Relaxed structures: GeSiC2

In GeSiC2, every Si atom was replaced by Sn or Pb. Each began in the structure of GeSiC2, and the atoms and the lattice relaxed within its symmetry.

GeSiC2 (P-4m2), relaxed in PBEsol (VASP):
{"group": "P-4m2", "cell": {"a": 3.156, "c": 4.454}, "sites": [["C", "2g", 0, 0.5, 0.2634], ["Ge", "1b", 0.5, 0.5, 0], ["Si", "1d", 0, 0, 0.5]]}

GeSiC2 (P-4m2), relaxed in LAK (VASP):
{"group": "P-4m2", "cell": {"a": 3.18, "c": 4.497}, "sites": [["C", "2g", 0, 0.5, 0.266], ["Ge", "1b", 0.5, 0.5, 0], ["Si", "1d", 0, 0, 0.5]]}

GeSiC2 (P-4m2), relaxed in LDA (CP2K):
{"group": "P-4m2", "cell": {"a": 3.123, "c": 4.406}, "sites": [["C", "2g", 0, 0.5, 0.2623], ["Ge", "1b", 0.5, 0.5, 0], ["Si", "1d", 0, 0, 0.5]]}

GeSnC2 (P-4m2), relaxed in PBEsol (VASP):
{"group": "P-4m2", "cell": {"a": 3.384, "c": 4.827}, "sites": [["C", "2g", 0, 0.5, 0.2249], ["Ge", "1b", 0.5, 0.5, 0], ["Sn", "1d", 0, 0, 0.5]]}

GeSnC2 (P-4m2), relaxed in PBEsol+D3(BJ) (GPAW):
{"group": "P-4m2", "cell": {"a": 3.368, "c": 4.8}, "sites": [["C", "2g", 0, 0.5, 0.2261], ["Ge", "1b", 0.5, 0.5, 0], ["Sn", "1d", 0, 0, 0.5]]}

GeSnC2 (P-4m2), relaxed in LAK (VASP):
{"group": "P-4m2", "cell": {"a": 3.433, "c": 4.894}, "sites": [["C", "2g", 0, 0.5, 0.227], ["Ge", "1b", 0.5, 0.5, 0], ["Sn", "1d", 0, 0, 0.5]]}

GePbC2 (P-4m2), relaxed in PBEsol+D3(BJ) (GPAW):
{"group": "P-4m2", "cell": {"a": 3.426, "c": 4.931}, "sites": [["C", "2g", 0, 0.5, 0.2131], ["Ge", "1b", 0.5, 0.5, 0], ["Pb", "1d", 0, 0, 0.5]]}

GePbC2 (P-4m2), relaxed in LAK (VASP):
{"group": "P-4m2", "cell": {"a": 3.508, "c": 5.084}, "sites": [["C", "2g", 0, 0.5, 0.2099], ["Ge", "1b", 0.5, 0.5, 0], ["Pb", "1d", 0, 0, 0.5]]}

GePbC2 (P-4m2), relaxed in LDA (CP2K):
{"group": "P-4m2", "cell": {"a": 3.39, "c": 4.861}, "sites": [["C", "2g", 0, 0.5, 0.2158], ["Ge", "1b", 0.5, 0.5, 0], ["Pb", "1d", 0, 0, 0.5]]}
